Trigonal CaLa2CoO6 from first principles

The starting structure is Materials Project mp-1273081.

Method
Structure relaxed by PBEsol in our DFT code. Relaxed separately: the machine-learned potential MACE-MPA-0 and r2SCAN (our DFT code).

Computing times, on virtual CPUs of a shared AMD EPYC server
Method | k-points | One run
PBEsol (our DFT code) | 8×8×8 | 95 s on 1 CPU
r2SCAN (our DFT code) | 8×8×8 | 1.7 min on 1 CPU
HSE12 (VASP) | 4×4×4 | not given
MACE-MPA-0 | n/a | under 1 s on 1 CPU
One run is the wall time to compute the 10-atom cell from scratch, at fixed geometry with those k-points, plus any analysis of its bands, orbitals and charges, which differs between methods.

PBEsol often misses the gap of magnetic compounds like this one. Bulk CaLa2CoO6 was computed with parallel spins. At its relaxed geometry under PBEsol, the lower of two antiparallel starts ends about 20 meV per magnetic atom higher, and no other order was tried.

Structure
{"space_group": "R-3 (No. 148, hexagonal axes)", "abc_angstrom": [5.725, 5.725, 13.199], "angles": [90, 90, 120], "sites": [["O", "18f", 0.0393, 0.4356, 0.2476], ["Ca", "3a", 0, 0, 0], ["Co", "3b", 0, 0, 0.5], ["La", "6c", 0, 0, 0.2584]]}

Stability
At 0 K, PBEsol finds no imaginary vibration at the zone centre.

Properties
Property | Method and value
Formation energy (eV/atom) | PBEsol gives −2.656, r2SCAN gives −2.835
Spin moment per atom (μB) | PBEsol gives 0.10, r2SCAN gives 0.10
Volume per atom (Å³) | PBEsol gives 12.49, MACE-MPA-0 gives 13.17, r2SCAN gives 12.73
Bulk modulus (GPa) | PBEsol gives 140, MACE-MPA-0 gives 111, r2SCAN gives 148

It has no band gap in PBEsol, and the states at the Fermi level are mainly Co d and O p. The hybrid HSE06 in our DFT code has no result, as its electronic state failed the program's own checks. The hybrid HSE06 in the program VASP has no result, as it failed a test of convergence.